Relaxed structures: TiPt2S5Se

Biaxial strain was applied to TiPt2S5Se in the (0001) plane. Positive strain is tensile. The atoms and the rest of the lattice relaxed, so that the only stress is the imposed one.

TiPt2S5Se (P3m1), relaxed in rev-vdW-DF2 (VASP):
{"group": "P3m1", "cell": {"a": 3.545, "c": 15.854}, "sites": [["Pt", "1b", "1/3", "2/3", 0.6753], ["Pt", "1b", "1/3", "2/3", 0.9889], ["S", "1a", 0, 0, 0.5964], ["S", "1a", 0, 0, 0.9107], ["S", "1c", "2/3", "1/3", 0.0677], ["S", "1c", "2/3", "1/3", 0.4244], ["S", "1c", "2/3", "1/3", 0.7534], ["Se", "1a", 0, 0, 0.2416], ["Ti", "1b", "1/3", "2/3", 0.3416]]}

TiPt2S5Se (P3m1), -1% biaxial strain in the (0001) plane, relaxed in r2SCAN+D3(BJ) (VASP):
{"group": "P3m1", "cell": {"a": 3.491, "c": 16.432}, "sites": [["Pt", "1b", "1/3", "2/3", 0.6717], ["Pt", "1b", "1/3", "2/3", 0.9915], ["S", "1a", 0, 0, 0.595], ["S", "1a", 0, 0, 0.9151], ["S", "1c", "2/3", "1/3", 0.0681], ["S", "1c", "2/3", "1/3", 0.4228], ["S", "1c", "2/3", "1/3", 0.748], ["Se", "1a", 0, 0, 0.2459], ["Ti", "1b", "1/3", "2/3", 0.3419]]}

TiPt2S5Se (P3m1), -1% biaxial strain in the (0001) plane, relaxed in rev-vdW-DF2 (VASP):
{"group": "P3m1", "cell": {"a": 3.509, "c": 16.136}, "sites": [["Pt", "1b", "1/3", "2/3", 0.6736], ["Pt", "1b", "1/3", "2/3", 0.9899], ["S", "1a", 0, 0, 0.5949], ["S", "1a", 0, 0, 0.9117], ["S", "1c", "2/3", "1/3", 0.0686], ["S", "1c", "2/3", "1/3", 0.4245], ["S", "1c", "2/3", "1/3", 0.7517], ["Se", "1a", 0, 0, 0.2429], ["Ti", "1b", "1/3", "2/3", 0.3421]]}

TiPt2S5Se (P3m1), +1% biaxial strain in the (0001) plane, relaxed in r2SCAN+D3(BJ) (VASP):
{"group": "P3m1", "cell": {"a": 3.561, "c": 15.979}, "sites": [["Pt", "1b", "1/3", "2/3", 0.6745], ["Pt", "1b", "1/3", "2/3", 0.9893], ["S", "1a", 0, 0, 0.598], ["S", "1a", 0, 0, 0.9134], ["S", "1c", "2/3", "1/3", 0.0658], ["S", "1c", "2/3", "1/3", 0.4227], ["S", "1c", "2/3", "1/3", 0.7503], ["Se", "1a", 0, 0, 0.2445], ["Ti", "1b", "1/3", "2/3", 0.3416]]}

TiPt2S5Se (P3m1), +1% biaxial strain in the (0001) plane, relaxed in rev-vdW-DF2 (VASP):
{"group": "P3m1", "cell": {"a": 3.58, "c": 15.589}, "sites": [["Pt", "1b", "1/3", "2/3", 0.6766], ["Pt", "1b", "1/3", "2/3", 0.9883], ["S", "1a", 0, 0, 0.5976], ["S", "1a", 0, 0, 0.91], ["S", "1c", "2/3", "1/3", 0.0672], ["S", "1c", "2/3", "1/3", 0.4242], ["S", "1c", "2/3", "1/3", 0.7547], ["Se", "1a", 0, 0, 0.2403], ["Ti", "1b", "1/3", "2/3", 0.341]]}

TiPt2S5Se (P3m1), +2% biaxial strain in the (0001) plane, relaxed in r2SCAN+D3(BJ) (VASP):
{"group": "P3m1", "cell": {"a": 3.597, "c": 15.76}, "sites": [["Pt", "1b", "1/3", "2/3", 0.6757], ["Pt", "1b", "1/3", "2/3", 0.9885], ["S", "1a", 0, 0, 0.5993], ["S", "1a", 0, 0, 0.9127], ["S", "1c", "2/3", "1/3", 0.0648], ["S", "1c", "2/3", "1/3", 0.4226], ["S", "1c", "2/3", "1/3", 0.7513], ["Se", "1a", 0, 0, 0.2438], ["Ti", "1b", "1/3", "2/3", 0.3414]]}

TiPt2S5Se (P3m1), +2% biaxial strain in the (0001) plane, relaxed in rev-vdW-DF2 (VASP):
{"group": "P3m1", "cell": {"a": 3.615, "c": 15.373}, "sites": [["Pt", "1b", "1/3", "2/3", 0.6776], ["Pt", "1b", "1/3", "2/3", 0.9878], ["S", "1a", 0, 0, 0.5987], ["S", "1a", 0, 0, 0.9097], ["S", "1c", "2/3", "1/3", 0.0666], ["S", "1c", "2/3", "1/3", 0.424], ["S", "1c", "2/3", "1/3", 0.7555], ["Se", "1a", 0, 0, 0.2395], ["Ti", "1b", "1/3", "2/3", 0.3407]]}

TiPt2S5Se (P3m1), +2% biaxial strain in the (0001) plane, other dimensions held, relaxed in r2SCAN+D3(BJ) (VASP):
{"group": "P3m1", "cell": {"a": 3.597, "c": 16.203}, "sites": [["Pt", "1b", "1/3", "2/3", 0.6747], ["Pt", "1b", "1/3", "2/3", 0.989], ["S", "1a", 0, 0, 0.6002], ["S", "1a", 0, 0, 0.915], ["S", "1c", "2/3", "1/3", 0.0634], ["S", "1c", "2/3", "1/3", 0.4208], ["S", "1c", "2/3", "1/3", 0.7486], ["Se", "1a", 0, 0, 0.2464], ["Ti", "1b", "1/3", "2/3", 0.3417]]}

TiPt2S5Se (P3m1), +2% biaxial strain in the (0001) plane, other dimensions held, relaxed in rev-vdW-DF2 (VASP):
{"group": "P3m1", "cell": {"a": 3.615, "c": 15.855}, "sites": [["Pt", "1b", "1/3", "2/3", 0.6771], ["Pt", "1b", "1/3", "2/3", 0.9876], ["S", "1a", 0, 0, 0.6005], ["S", "1a", 0, 0, 0.9116], ["S", "1c", "2/3", "1/3", 0.0643], ["S", "1c", "2/3", "1/3", 0.422], ["S", "1c", "2/3", "1/3", 0.753], ["Se", "1a", 0, 0, 0.2426], ["Ti", "1b", "1/3", "2/3", 0.3413]]}
